Relaxed structures: MgCu2SiS2TeSe

The Si and Cu atoms of MgCu2SiS2TeSe were arranged in different patterns on the sites that they share. All patterns used one cell of 16 atoms with 6 of these sites, and the atoms and the lattice relaxed.

MgCu2SiS2TeSe (Cm), Cm order with 67% unlike pairs, relaxed in r2SCAN (VASP):
{"group": "Cm", "cell": {"a": 8.006, "b": 7.96, "c": 6.636, "beta": 125.95}, "sites": [["Cu", "4b", 0.2552, 0.2611, 0.0103], ["Mg", "2a", 0.2285, 0, 0.4239], ["S", "4b", 0.1058, 0.281, 0.2185], ["Se", "2a", 0.1249, 0.5, 0.7235], ["Si", "2a", 0.22, 0.5, 0.4591], ["Te", "2a", 0.1042, 0, 0.7348]]}

MgCu2SiS2TeSe (Cm), Cm order with 67% unlike pairs, relaxed in PBEsol (VASP):
{"group": "Cm", "cell": {"a": 7.955, "b": 7.97, "c": 6.55, "beta": 125.97}, "sites": [["Cu", "4b", 0.2553, 0.2605, 0.0116], ["Mg", "2a", 0.2275, 0, 0.4152], ["S", "4b", 0.1029, 0.2817, 0.2153], ["Se", "2a", 0.1268, 0.5, 0.7315], ["Si", "2a", 0.221, 0.5, 0.4614], ["Te", "2a", 0.1077, 0, 0.737]]}

MgCu2SiS2TeSe (P1), relaxed in r2SCAN (VASP):
16
Lattice="-3.9548 0.0132 5.535 -4.0124 0.0592 -5.5774 0.0727 -7.7589 0.0406" pbc="T T T"
Se -3.964 -1.806 -4.212
Te -3.985 -5.838 -4.059
Cu -3.976 -0.063 -2.483
Mg -3.932 -3.639 -2.442
S -2.017 -7.61 -1.153
S -1.865 -4.037 -1.176
S -6.037 -3.694 -1.194
S -5.885 -0.122 -1.218
Cu -5.887 -5.791 -0.071
Cu -1.94 -1.948 -0.07
Si -6.033 -1.897 0.036
Si -2.013 -5.813 0.078
Se -3.899 -5.708 1.365
Te -3.992 -1.982 1.477
Mg -3.867 -7.541 3.135
Cu -3.91 -3.966 3.093

MgCu2SiS2TeSe (P1), relaxed in PBEsol (VASP):
16
Lattice="-3.9394 0.0139 5.5287 -3.9891 0.0961 -5.5657 0.1097 -7.6492 0.066" pbc="T T T"
Se -3.972 -1.74 -4.222
Te -3.922 -5.722 -4.008
Cu -3.94 -0.066 -2.484
Mg -3.875 -3.509 -2.389
S -1.799 -3.958 -1.164
S -5.999 -3.642 -1.184
S -5.818 -0.078 -1.216
S -1.98 -7.522 -1.132
Cu -5.864 -5.68 -0.073
Cu -1.954 -1.91 -0.088
Si -1.974 -5.725 0.112
Si -5.993 -1.845 0.061
Se -3.892 -5.606 1.359
Te -3.952 -1.939 1.507
Cu -3.861 -3.932 3.096
Mg -3.795 -7.374 3.191

MgCu2SiS2TeSe (Cc), relaxed in PBEsol (VASP):
{"group": "Cc", "cell": {"a": 10.729, "b": 7.843, "c": 8.12, "beta": 90.73}, "sites": [["Cu", "4a", 0.0261, 0.2482, 0.988], ["Cu", "4a", 0.2298, 0.0076, 0.2436], ["Mg", "4a", 0.029, 0.2339, 0.5249], ["S", "4a", 0.1461, 0.0189, 0.9919], ["S", "4a", 0.1519, 0.4898, 0.9988], ["Se", "4a", 0.375, 0.2465, 0.2646], ["Si", "4a", 0.2563, 0.4922, 0.2494], ["Te", "4a", 0.3864, 0.2401, 0.7388]]}

MgCu2SiS2TeSe (Cm), Cm order with 50% unlike pairs, relaxed in r2SCAN (VASP):
{"group": "Cm", "cell": {"a": 11.176, "b": 8.019, "c": 7.806, "beta": 90.4}, "sites": [["Cu", "2a", 0.2788, 0, 0.9931], ["Cu", "2a", 0.2812, 0.5, 0.4852], ["Cu", "4b", 0.0108, 0.2389, 0.7455], ["Mg", "2a", 0.2748, 0.5, 0.0087], ["Mg", "2a", 0.2825, 0, 0.5384], ["S", "4b", 0.3912, 0.2618, 0.4799], ["S", "4b", 0.3919, 0.2394, 0.0128], ["Se", "2a", 0.1133, 0.5, 0.2566], ["Se", "2a", 0.1344, 0, 0.7678], ["Si", "4b", 0.4911, 0.2435, 0.2474], ["Te", "2a", 0.1296, 0, 0.2475], ["Te", "2a", 0.1363, 0.5, 0.7317]]}

MgCu2SiS2TeSe (Cm), Cm order with 50% unlike pairs, relaxed in PBEsol (VASP):
{"group": "Cm", "cell": {"a": 11.095, "b": 8.001, "c": 7.668, "beta": 90.8}, "sites": [["Cu", "2a", 0.2771, 0.5, 0.4748], ["Cu", "2a", 0.278, 0, 0.9978], ["Cu", "4b", 0.0067, 0.2396, 0.7449], ["Mg", "2a", 0.2775, 0.5, 0.006], ["Mg", "2a", 0.2928, 0, 0.5568], ["S", "4b", 0.3904, 0.2669, 0.4822], ["S", "4b", 0.3919, 0.2367, 0.005], ["Se", "2a", 0.1138, 0.5, 0.2531], ["Se", "2a", 0.1306, 0, 0.7716], ["Si", "4b", 0.4926, 0.2458, 0.2462], ["Te", "2a", 0.1339, 0.5, 0.7268], ["Te", "2a", 0.1342, 0, 0.2566]]}
